Crystal record: Mn2Mo (P63/mmc)

Mn2Mo was built from Fe2Mo (Cmcm) by replacing Fe by Mn.

Method
PBE: plane-wave DFT (VASP), gave the structure
PET-OMat-S: machine-learned potential, relaxed for itself

Computing times, on virtual CPUs of a shared server
Method | k-points | One run
PBE (VASP) | 8×8×4 | 75 s on 4 CPUs
LAK (VASP) | 8×8×4 | 4.3 min on 8 CPUs
PET-OMat-S | n/a | under 1 s on 1 CPU
One run is the wall time to compute the 12-atom cell from scratch, at fixed geometry with those k-points, plus any analysis of its bands, orbitals and charges, which differs between methods.

The density of states is a broadened average over interpolated bands, and can be 20% or more from the value at the Fermi level itself. The properties listed below are for a state with no moment on Mn. The formation energy's elemental references include antiferromagnetic fcc Mn.

Structure
The crystal is hexagonal (P63/mmc). Its primitive cell in fractional coordinates:
a, b, c = 4.704, 4.704, 7.739 Å; α, β, γ = 90°, 90°, 120°
Mn 0.3438 0.1719 0.25
Mn 0.8281 0.1719 0.25
Mn 0.8281 0.6562 0.25
Mn 0.6562 0.8281 0.75
Mn 0.1719 0.8281 0.75
Mn 0.1719 0.3438 0.75
Mn 0 0 0.5
Mn 0 0 0
Mo 0.6667 0.3333 0.9349
Mo 0.3333 0.6667 0.0651
Mo 0.3333 0.6667 0.4349
Mo 0.6667 0.3333 0.5651

Properties
Property | PBE | PET-OMat-S
Formation energy (eV/atom) | −0.084 | −0.121
Volume per atom (Å³) | 12.36 | 12.32
Bulk modulus (GPa) | n/a | 258
Density of states within 0.4 eV of E_F (states/eV per atom) | 1.27 | n/a

It has no band gap in PBE, and the states at the Fermi level are mainly Mn d and Mo d.

Stability
At 0 K, PET-OMat-S finds no imaginary vibration in a supercell of 48 atoms.